Computed properties of BaAgCuBi2 (P4/nmm)

BaAgCuBi2 was modelled from BaAgCuSb2 (P4/nmm) by replacing Sb by Bi.

Structure relaxed by r2SCAN in our DFT code. Relaxed separately: the hybrid HSE06 (our DFT code), PBEsol (our DFT code) and the machine-learned potential PET-MAD-S 1.6.

Computing times, on virtual CPUs of a shared AMD EPYC server
Method | k-points | One run
r2SCAN (our DFT code) | 7×7×3 | 72 s on 1 CPU
r2SCAN (VASP) | 7×7×3 | not given
PBEsol (our DFT code) | 7×7×3 | 43 s on 1 CPU
MS0 (VASP) | 7×7×3 | not given
r2SCAN+rVV10+SOC (our DFT code) | 7×7×3 | 40 s on 4 CPUs
HSE12 (our DFT code) | 7×7×3 | 60 s on 8 CPUs
HSE06 (our DFT code) | 7×7×3 | 67 s on 8 CPUs
PET-MAD-S 1.6 | n/a | under 1 s on 1 CPU
One run is the wall time to compute the 10-atom cell from scratch, at fixed geometry with those k-points, plus any analysis of its bands, orbitals and charges, which differs between methods.

HSE06 tends to make a metal's bands too wide and its moments too large, so a GGA is often nearer to measurement. The density of states is a broadened average over interpolated bands, and can be 20% or more from the value at the Fermi level itself.

The crystal is tetragonal (P4/nmm). Its primitive cell in extended XYZ format, in Å:
10
Lattice="4.9064 0 0 0 4.9064 0 0 0 11.3356" pbc="T T T"
Cu 2.453 0 7.033
Cu 0 2.453 4.303
Ag 0 0 0
Ag 2.453 2.453 0
Bi 0 0 5.668
Bi 2.453 2.453 5.668
Bi 2.453 0 9.714
Bi 0 2.453 1.622
Ba 2.453 0 2.771
Ba 0 2.453 8.565

Method | Formation energy (eV/atom) | Volume per atom (Å³) | Density of states at E_F (states/eV per atom) | Highest phonon at Γ (cm⁻¹)
r2SCAN | −0.443 | 27.29 | 0.38 | n/a
HSE06 | −0.487 | 27.46 | 0.30 | 152
PBEsol | −0.401 | 26.23 | 0.38 | 162
PET-MAD-S 1.6 | −0.460 | 27.16 | n/a | 161

It has no band gap in r2SCAN. It has none in HSE12 or HSE06 either.

At 0 K, PBEsol finds a vibration that is very soft or unstable, though HSE06 finds no imaginary vibration at the zone centre.